Crystal record: ZnSc2CSn (P4/mmm)

ZnSc2CSn was derived from MgSc2CSn (P4/mmm) by replacing Mg by Zn.

We optimised the atoms and lattice with plane-wave PBEsol in VASP, keeping the symmetry. We then ran the hybrid HSE06 (VASP) on the result. For comparison we relaxed it with the machine-learned potential MACE-MPA-0 and r2SCAN (VASP).

Computing times, on virtual CPUs of a shared Intel Xeon server
Method | k-points | One run
PBEsol (VASP) | 8×8×8 | 96 s on 1 CPU
r2SCAN (VASP) | 8×8×8 | 3.8 min on 2 CPUs
HSE06 (VASP) | 8×8×8 | 23 min on 16 CPUs
MACE-MPA-0 | n/a | under 1 s on 1 CPU
One run is the wall time to compute the 5-atom cell from scratch, at fixed geometry with those k-points, plus any analysis of its bands, orbitals and charges, which differs between methods. HSE06 (VASP) takes its exact exchange from every second k-point along each axis.

The formation energy's elemental references include diamond-cubic C. HSE06 tends to make a metal's bands too wide and its moments too large, so a GGA is often nearer to measurement. The density of states is a broadened average over interpolated bands, and can be 20% or more from the value at the Fermi level itself.

{"space_group": "P4/mmm (No. 123)", "abc_angstrom": [4.552, 4.552, 4.041], "angles": [90, 90, 90], "sites": [["C", "1b", 0, 0, 0.5], ["Zn", "1a", 0, 0, 0], ["Sc", "2e", 0, 0.5, 0.5], ["Sn", "1c", 0.5, 0.5, 0]]}

Property | PBEsol | HSE06 | MACE-MPA-0 | r2SCAN
Formation energy (eV/atom) | −0.506 | n/a | −0.470 | −0.564
Volume per atom (Å³) | 16.75 | n/a | 17.04 | 17.26
Bulk modulus (GPa) | 109 | n/a | 84 | n/a
Density of states at E_F (states/eV per atom) | 0.20 | 0.10 | n/a | 0.15
Shear modulus (GPa) | 76 | n/a | 58 | n/a
Debye temperature from elasticity (K) | 470 | n/a | 413 | n/a
Highest phonon at Γ (cm⁻¹) | 648 | n/a | 485 | n/a

It has no band gap in PBEsol. It has none in HSE06 either.

At 0 K, PBEsol finds no imaginary vibration at the zone centre.